Computed properties of Cd2PF (P-6m2)

Cd2PF was modelled from Cd2PCl (P3m1; itself made from CdSe by substitution) by replacing Cl by F.

Structure relaxed by PBE+D3(BJ) in the program VASP.

Computing times, on virtual CPUs of a shared server
Method | k-points | One run
PBE+D3(BJ) (VASP) | 9×9×5 | not given
r2SCAN+D3(BJ) (GPAW) | 9×9×5 | 2.2 min on 2 CPUs
One run is the wall time to compute the 4-atom cell from scratch, at fixed geometry with those k-points, plus any analysis of its bands, orbitals and charges, which differs between methods.

The cell's proportions changed by 41% as it relaxed. The density of states is a broadened average over interpolated bands, and can be 20% or more from the value at the Fermi level itself. The formation energy's elemental references include orthorhombic P.

Hexagonal, P-6m2 (No. 187), with a = 4.394 Å, c = 5.080 Å
P 1b (0, 0, 1/2)
F 1e (2/3, 1/3, 0)
Cd 1a (0, 0, 0), 1f (2/3, 1/3, 1/2)

Property | PBE+D3(BJ)
Formation energy (eV/atom) | −0.780
Volume per atom (Å³) | 21.24
Density of states at E_F (states/eV per atom) | 0.09
Highest phonon at Γ (cm⁻¹) | 338

It has no band gap in PBE+D3(BJ), and the states at the Fermi level are mainly P p and Cd s.

At 0 K, PBE+D3(BJ) finds no imaginary vibration at the zone centre.